Relaxed structures: ScMn3Pd12

In ScMn3Pd12, every Pd atom was replaced by Cu, Ag, Pt or Au. Each began in the structure of ScMn3Pd12, and the atoms and the lattice relaxed within its symmetry.

ScMn3Pd12 (P4/mmm), spin-polarized, relaxed in PBEsol (VASP):
{"group": "P4/mmm", "cell": {"a": 3.878, "c": 15.492}, "sites": [["Mn", "1b", 0, 0, 0.5], ["Mn", "2g", 0, 0, 0.2535], ["Pd", "1c", 0.5, 0.5, 0], ["Pd", "1d", 0.5, 0.5, 0.5], ["Pd", "2h", 0.5, 0.5, 0.2531], ["Pd", "4i", 0, 0.5, 0.1297], ["Pd", "4i", 0, 0.5, 0.3769], ["Sc", "1a", 0, 0, 0]]}

ScMn3Au12 (P4/mmm), held on the lattice of ScMn3Pd12, spin-polarized, relaxed in PBEsol (VASP):
{"group": "P4/mmm", "cell": {"a": 3.878, "c": 15.492}, "sites": [["Au", "1c", 0.5, 0.5, 0], ["Au", "1d", 0.5, 0.5, 0.5], ["Au", "2h", 0.5, 0.5, 0.253], ["Au", "4i", 0, 0.5, 0.1284], ["Au", "4i", 0, 0.5, 0.3766], ["Mn", "1b", 0, 0, 0.5], ["Mn", "2g", 0, 0, 0.2541], ["Sc", "1a", 0, 0, 0]]}
